Relaxed structures: In2AlP3

In In2AlP3, every P atom was replaced by As or Sb. Each began in the structure of In2AlP3, and the atoms and the lattice relaxed within its symmetry.

In2AlP3 (P3m1), relaxed in PBE+D4 (VASP):
{"group": "P3m1", "cell": {"a": 4.057, "c": 9.961}, "sites": [["Al", "1b", "1/3", "2/3", 0.6662], ["In", "1a", 0, 0, 0.994], ["In", "1c", "2/3", "1/3", 0.3412], ["P", "1a", 0, 0, 0.2486], ["P", "1b", "1/3", "2/3", 0.902], ["P", "1c", "2/3", "1/3", 0.598]]}

In2AlP3 (P3m1), relaxed in PBE+D3(BJ) (CP2K):
{"group": "P3m1", "cell": {"a": 4.063, "c": 9.979}, "sites": [["Al", "1b", "1/3", "2/3", 0.6662], ["In", "1a", 0, 0, 0.9938], ["In", "1c", "2/3", "1/3", 0.3416], ["P", "1a", 0, 0, 0.2485], ["P", "1b", "1/3", "2/3", 0.9014], ["P", "1c", "2/3", "1/3", 0.5985]]}

In2AlAs3 (P3m1), relaxed in PBE (Quantum ESPRESSO):
{"group": "P3m1", "cell": {"a": 4.264, "c": 10.465}, "sites": [["Al", "1b", "1/3", "2/3", 0.6665], ["As", "1a", 0, 0, 0.2488], ["As", "1b", "1/3", "2/3", 0.9031], ["As", "1c", "2/3", "1/3", 0.5969], ["In", "1a", 0, 0, 0.9943], ["In", "1c", "2/3", "1/3", 0.3404]]}

In2AlAs3 (P3m1), relaxed in PBE+D3(BJ) (CP2K):
{"group": "P3m1", "cell": {"a": 4.218, "c": 10.356}, "sites": [["Al", "1b", "1/3", "2/3", 0.6659], ["As", "1a", 0, 0, 0.2487], ["As", "1b", "1/3", "2/3", 0.9022], ["As", "1c", "2/3", "1/3", 0.5978], ["In", "1a", 0, 0, 0.9941], ["In", "1c", "2/3", "1/3", 0.3413]]}

In2AlSb3 (P3m1), relaxed in PBE (Quantum ESPRESSO):
{"group": "P3m1", "cell": {"a": 4.588, "c": 11.251}, "sites": [["Al", "1b", "1/3", "2/3", 0.6661], ["In", "1a", 0, 0, 0.9953], ["In", "1c", "2/3", "1/3", 0.3394], ["Sb", "1a", 0, 0, 0.2493], ["Sb", "1b", "1/3", "2/3", 0.9052], ["Sb", "1c", "2/3", "1/3", 0.5946]]}

In2AlSb3 (P3m1), relaxed in PBE+D4 (VASP):
{"group": "P3m1", "cell": {"a": 4.53, "c": 11.102}, "sites": [["Al", "1b", "1/3", "2/3", 0.6656], ["In", "1a", 0, 0, 0.9955], ["In", "1c", "2/3", "1/3", 0.3395], ["Sb", "1a", 0, 0, 0.2492], ["Sb", "1b", "1/3", "2/3", 0.9053], ["Sb", "1c", "2/3", "1/3", 0.5948]]}

In2AlSb3 (P3m1), relaxed in PBE+D3(BJ) (CP2K):
{"group": "P3m1", "cell": {"a": 4.541, "c": 11.132}, "sites": [["Al", "1b", "1/3", "2/3", 0.6656], ["In", "1a", 0, 0, 0.9952], ["In", "1c", "2/3", "1/3", 0.3399], ["Sb", "1a", 0, 0, 0.2492], ["Sb", "1b", "1/3", "2/3", 0.9048], ["Sb", "1c", "2/3", "1/3", 0.5953]]}

In2AlAs3 (P3m1), held on the lattice of In2AlP3, relaxed in PBE (Quantum ESPRESSO):
{"group": "P3m1", "cell": {"a": 4.101, "c": 10.057}, "sites": [["Al", "1b", "1/3", "2/3", 0.6642], ["As", "1a", 0, 0, 0.2488], ["As", "1b", "1/3", "2/3", 0.9016], ["As", "1c", "2/3", "1/3", 0.5986], ["In", "1a", 0, 0, 0.9946], ["In", "1c", "2/3", "1/3", 0.3421]]}

In2AlAs3 (P3m1), held on the lattice of In2AlP3, relaxed in PBE+D3(BJ) (CP2K):
{"group": "P3m1", "cell": {"a": 4.063, "c": 9.979}, "sites": [["Al", "1b", "1/3", "2/3", 0.6635], ["As", "1a", 0, 0, 0.2486], ["As", "1b", "1/3", "2/3", 0.9004], ["As", "1c", "2/3", "1/3", 0.5997], ["In", "1a", 0, 0, 0.9945], ["In", "1c", "2/3", "1/3", 0.3432]]}
